Orthorhombic CaIn2Se4 from first principles

This crystal was derived from ZnIn2Se4 (I-4) by rearranging the Zn and In atoms into a pattern of space group Aem2, then replacing Zn by Ca.

How was it computed?
Quantum ESPRESSO relaxed the cell in PBEsol, with GBRV 1.5 ultrasoft PBEsol pseudopotentials, cutoffs of 50 Ry for the orbitals and 400 Ry for the density, and Gaussian smearing of 0.02 eV. That geometry also served for the hybrid HSE06@PBE (GPAW) and r2SCAN (VASP).

Computing times, on virtual CPUs of a shared server
Method | k-points | One run
PBEsol (Quantum ESPRESSO) | 4×4×3 | 2.7 min on 8 CPUs
r2SCAN (VASP) | 4×4×3 | not given
HSE06@PBE (GPAW) | 2×2×2 | not given
One run is the wall time to compute the 14-atom cell from scratch, at fixed geometry with those k-points, plus any analysis of its bands, orbitals and charges, which differs between methods.

The cell's proportions changed by 64% as it relaxed.

Where are the atoms?
The crystal is orthorhombic (Aem2). Its primitive cell in extended XYZ format, in Å:
14
Lattice="-4.2807 0 4.4545 -4.2807 0 -4.4545 0 -10.241 0" pbc="T T T"
Ca -4.281 0 -4.018
Ca -4.281 0 0.436
In -4.281 -5.12 0.113
In -4.281 -5.12 -4.341
In -2.14 -2.609 -2.143
In -6.421 -7.632 -2.143
Se -4.477 -7.449 1.199
Se -4.477 -2.792 -3.255
Se -4.085 -2.792 1.199
Se -4.085 -7.449 -3.255
Se -2.14 -0.07 -1.631
Se -6.421 -5.123 -1.401
Se -6.421 -10.17 -1.631
Se -2.14 -5.118 -1.401

What does the calculation predict?
Property | Method and value
Band gap (eV) | PBEsol gives 1.32, HSE06@PBE gives 2.19, r2SCAN gives 1.89
Formation energy (eV/atom) | PBEsol gives −0.852
Volume per atom (Å³) | PBEsol gives 27.90
Harmonic-mean electron mass (m_e) | PBEsol gives 0.186, r2SCAN gives 0.238

In PBEsol the gap is indirect; the valence edge is mainly Se p; the conduction edge is mainly In s and Se p. The machine-learned potential MACE-MPA-0 has no result, as it relaxes the crystal to another structure.